Relaxed structures: VNbS4

Biaxial strain was applied to a sheet of VNbS4 in its plane. Positive strain is tensile. Only the atoms relaxed in the strained cells.

A sheet of VNbS4, relaxed in LDA (GPAW):
6
Lattice="3.1887 0 0 0 5.5194 0 0 0 16.0998" pbc="T T F"
S 1.594 0.986 6.502
S 0 3.618 6.57
Nb 0 0.02 8.046
V 1.594 2.733 8.046
S 0 3.618 9.522
S 1.594 0.986 9.589

A sheet of VNbS4, +1% biaxial strain in its plane, spin-polarized, relaxed in LDA (GPAW):
6
Lattice="3.2202 0 0 0 5.5757 0 0 0 16.0998" pbc="T T F"
S 1.61 0.996 6.514
S 0 3.655 6.577
Nb 0 0.018 8.046
V 1.61 2.762 8.046
S 0 3.655 9.514
S 1.61 0.996 9.577

A sheet of VNbS4, +2% biaxial strain in its plane, spin-polarized, relaxed in LDA (GPAW):
6
Lattice="3.2521 0 0 0 5.6309 0 0 0 16.0998" pbc="T T F"
S 1.626 1.006 6.526
S 0 3.691 6.586
Nb 0 0.017 8.046
V 1.626 2.79 8.046
S 0 3.691 9.506
S 1.626 1.006 9.566

A sheet of VNbS4, +4% biaxial strain in its plane, spin-polarized, relaxed in LDA (GPAW):
6
Lattice="3.3159 0 0 0 5.7414 0 0 0 16.0998" pbc="T T F"
S 1.658 1.023 6.551
S 0 3.765 6.598
Nb 0 0.008 8.046
V 1.658 2.855 8.046
S 1.658 1.023 9.541
S 0 3.765 9.494
